Magnetic moments of Bi2Co2Al2O9 (Pbam)

The starting structure is that of Bi2Fe2Ga2O9 (Pbam), with Fe replaced by Co, and Ga replaced by Al.

VASP relaxed the atoms and the lattice in PBE+U, with PBE PAW potentials (O, Al, Co, Bi), a 520 eV cutoff, Gaussian smearing of 0.05 eV, U = 3.32 eV on Co d and 3×3×4 k-points along the computed cell's own vectors. r2SCAN was run once at that geometry, with no U, from the same starting spins. The spins are collinear and spin–orbit coupling is left out, so no moment has an orbital part. An atom's moment is the part within a sphere round it, so the atoms' moments needn't add up to the cell's.

Computing times, on virtual CPUs of a shared server
Method | k-points | Work | Runs | Total CPU time
PBE+U (VASP) | 3×3×4 | 1 cell of 30 atoms, relaxed | 16 | 8.5 h
r2SCAN (VASP) | 3×3×4 | 1 cell of 30 atoms, fixed geometry | 1 | 38 min
A total includes any relaxation, mostly from another method's geometry, and further runs for band edges, spin states, other properties or references, whose cells and meshes can differ.

The PBE+U formation energy is against the pure elements, each relaxed by the same method but with no U on Co. It includes the fitted corrections of Wang et al. (2021) that the Materials Project uses: −0.687 eV for each O and −1.638 eV for each Co. In a test on known compounds, such values lay typically 0.05 eV per atom from measured enthalpies, and over 0.18 in one case of ten. It doesn't show whether the crystal is stable against other compounds.

The crystal is orthorhombic, Pbam (No. 55), with a = 7.709 Å, b = 8.148 Å, c = 5.807 Å. These and the sites are of the conventional cell, and the computed one has 30 atoms.

Element | Site | Position | Spin moment in PBE+U (μB) | Spin moment in r2SCAN (μB)
O | 8i | 0.3738, 0.2919, 0.2481 | 0.00 | 0.00
O | 4g | 0.1456, 0.0678, 0 | 0.00 | 0.00
O | 2d | 0, 1/2, 1/2 | 0.00 | 0.00
O | 4h | 0.1363, 0.0893, 1/2 | 0.00 | 0.00
Al | 4h | 0.3536, 0.1644, 1/2 | 0.00 | 0.00
Co | 4e | 0, 0, 0.2559 | 0.00 | 0.00
Bi | 4g | 0.1642, 0.3359, 0 | 0.00 | 0.00

Property | Method and value
Net spin moment of the 30-atom cell | PBE+U gives 0.00 μB, r2SCAN gives 0.00 μB
Formation energy | PBE+U gives −2.122 eV/atom
Volume | PBE+U gives 12.16 Å³ per atom

In PBE+U the state given has no atom with a moment of 0.1 μB or more, and a gap at the computed k-points. Its spins started with sizes of 0.6 μB on Co. The crystal was first relaxed from a start with parallel spins, and two other patterns of signs were then tried at that geometry. Both ended with much the same moments as the first. An order that wasn't tried may lie lower. The same was done from high starting moments on Co, which ended 37 meV per atom higher, with up to 3.1 μB on Co. The relaxation kept the symmetry of the atoms and their starting spins. Any distortions of under 0.02 Å were then averaged out.